Tetragonal RbNa2NbO4 from first principles

RbNa2NbO4 was modelled from RbK2NbO4 (I-42m) by replacing K by Na.

Structure relaxed by PBEsol in our DFT code. Also run on that structure: the hybrid HSE06 (our DFT code) and TASK (GPAW). Relaxed separately: r2SCAN (our DFT code).

Computing times, on virtual CPUs of a shared Intel Xeon server
Method | k-points | One run
PBEsol (our DFT code) | 6×6×6 | 82 s on 1 CPU
r2SCAN (our DFT code) | 6×6×6 | 50 s on 1 CPU
TASK (GPAW) | 6×6×6 | not given
DD-r2SCANH (VASP) | 3×3×3 | not given
HSE06 (our DFT code) | 3×3×3 | 91 s on 1 CPU
HSE06+BSE (VASP) | 5×5×5 | not given
One run is the wall time to compute the 8-atom cell from scratch, at fixed geometry with those k-points, plus any analysis of its bands, orbitals and charges, which differs between methods. One run of DD-r2SCANH (VASP) leaves out the run for its permittivity. The time of a method with +BSE in its name includes its semilocal bands and screening, but not the run whose gap it borrows.

The cell's proportions changed by 30% as it relaxed. TASK is a meta-GGA for band gaps, whose exchange depends strongly on the kinetic energy density, with LDA correlation.

The crystal is tetragonal (I-42m). Its primitive cell in fractional coordinates:
a, b, c = 5.663, 5.663, 5.663 Å; α, β, γ = 117.12°, 117.12°, 95.07°
O 0.179 0.5431 0
O 0.4569 0.4569 0.6359
O 0.5431 0.179 0
O 0.821 0.821 0.3641
Na 0.25 0.75 0.5
Na 0.75 0.25 0.5
Rb 0 0 0
Nb 0.5 0.5 0

Rb has 8 O at 2.86 to 3.15 Å; Na has 4 O at 2.33 Å; Nb has 4 O at 1.86 Å.

At 0 K, PBEsol finds no imaginary vibration at the zone centre.

Band gap (eV): PBEsol gives 4.13, HSE06 gives 5.76, r2SCAN gives 4.77, TASK gives 6.60
Formation energy (eV/atom): PBEsol gives −2.222, r2SCAN gives −2.393
Volume per atom (Å³): PBEsol gives 16.68, r2SCAN gives 16.76
Mean static permittivity: PBEsol gives 6.8, r2SCAN gives 6.2
Bulk modulus (GPa): PBEsol gives 40, r2SCAN gives 43
Harmonic-mean electron mass (m_e): PBEsol gives 0.654, r2SCAN gives 0.665, TASK gives 3.608
Long-wavelength refractive index: PBEsol gives 1.70, r2SCAN gives 1.65
Shear modulus (GPa): PBEsol gives 18, r2SCAN gives 20
Debye temperature from elasticity (K): PBEsol gives 295, r2SCAN gives 304
Highest TO phonon at Γ (cm⁻¹): PBEsol gives 798, r2SCAN gives 809

In PBEsol the gap is indirect; the valence edge is mainly O p. Excitons were added by the Bethe-Salpeter equation (HSE06+BSE, in VASP), on PBEsol bands moved rigidly to the gap of HSE06. In tests, such excitons' binding energies lay up to 35% above those of published calculations. The ions are held still. In a polar crystal their screening weakens the real binding, at times severalfold if it is well under 1 eV. The equation's k-mesh and limited bands can put its refractive index 5% off, or 10% near the absorption edge. HSE06's gap is often 1 to 3 eV too narrow in a wide-gap crystal, and about 1 eV in a thin film, which puts the excitons too low by as much, and an index up to 15% too high. In HSE06+BSE, the lowest direct exciton's binding energy is 1.46 eV, the lowest bright exciton's energy is 4.63 eV and the mean refractive index at 589 nm is 1.81. The binding energy counts from the smallest direct gap, and that exciton is dark or weak.